Crystal record: Cd5ZnS3Se3 (R3)

The starting structure is that of CdS (P6_3mc), with 1/2 of the S replaced by Se and 1/6 of the Cd replaced by Zn in one ordered arrangement.

How was it computed?
The geometry is from r2SCAN (our DFT code, 500 eV cutoff) under symmetry constraints. Single-point runs followed with the hybrid HSE06 (VASP). Values from PBEsol (our DFT code) follow a separate relaxation.

Computing times, on virtual CPUs of a shared AMD EPYC server
Method | k-points | One run
r2SCAN (our DFT code) | 5×5×5 | 2.6 min on 1 CPU
PBEsol (our DFT code) | 5×5×5 | 99 s on 1 CPU
r2SCAN+rVV10+SOC (our DFT code) | 5×5×5 | 2.8 min on 6 CPUs
TASK (VASP) | 5×5×5 | not given
DD-RSH-CAM (VASP) | 3×3×3 | not given
HSE06 (VASP) | 3×3×3 | not given
One run is the wall time to compute the 12-atom cell from scratch, at fixed geometry with those k-points, plus any analysis of its bands, orbitals and charges, which differs between methods. One run of DD-RSH-CAM (VASP) leaves out the run for its permittivity.

The formation energy's elemental references include the S8 molecule.

Where are the atoms?
The crystal is trigonal (R3). Its primitive cell in POSCAR format:
Cd5ZnS3Se3
1.0
3.6209 2.0905 6.8578
-3.6209 2.0905 6.8578
0 -4.1811 6.8578
S Zn Se Cd
3 1 3 5
Direct
0.6878 0.0607 0.3672
0.0607 0.3672 0.6878
0.3672 0.6878 0.0607
0.3372 0.3372 0.3372
0.8709 0.8709 0.8709
0.216 0.216 0.216
0.5458 0.5458 0.5458
0.8301 0.1701 0.4863
0.9995 0.9995 0.9995
0.1701 0.4863 0.8301
0.4863 0.8301 0.1701
0.6743 0.6743 0.6743

What does the calculation predict?
Property | r2SCAN | HSE06 | PBEsol
Band gap (eV) | 1.21 | 1.72 | 0.66
Formation energy (eV/atom) | −0.794 | n/a | −0.609
Volume per atom (Å³) | 25.96 | n/a | 25.30
Harmonic-mean electron mass (m_e) | 0.132 | n/a | n/a
Harmonic-mean hole mass (m_e) | 0.34 | n/a | n/a

In r2SCAN the gap is direct; the valence edge is mainly Se p. TASK in the program VASP disagrees on the band gap, giving 2.21 eV. The hybrid DD-RSH-CAM in the program VASP disagrees on the band gap, giving 2.16 eV.

What is known of its stability?
At 0 K, r2SCAN finds no imaginary vibration at the zone centre.